Relaxed structures: In3AlAsSb3

In In3AlAsSb3, every As atom was replaced by N or P. Each began in the structure of In3AlAsSb3, and the atoms and the lattice relaxed within its symmetry.

In3AlPSb3 (Pmm2), held on the lattice of In3AlAsSb3, relaxed in PBE (VASP):
{"group": "Pmm2", "cell": {"a": 4.549, "b": 4.551, "c": 12.808}, "sites": [["Al", "1a", 0, 0, 0.4935], ["In", "1a", 0, 0, 0.0187], ["In", "1d", 0.5, 0.5, 0.239], ["In", "1d", 0.5, 0.5, 0.7489], ["P", "1b", 0, 0.5, 0.1289], ["Sb", "1b", 0, 0.5, 0.6124], ["Sb", "1c", 0.5, 0, 0.375], ["Sb", "1c", 0.5, 0, 0.8835]]}
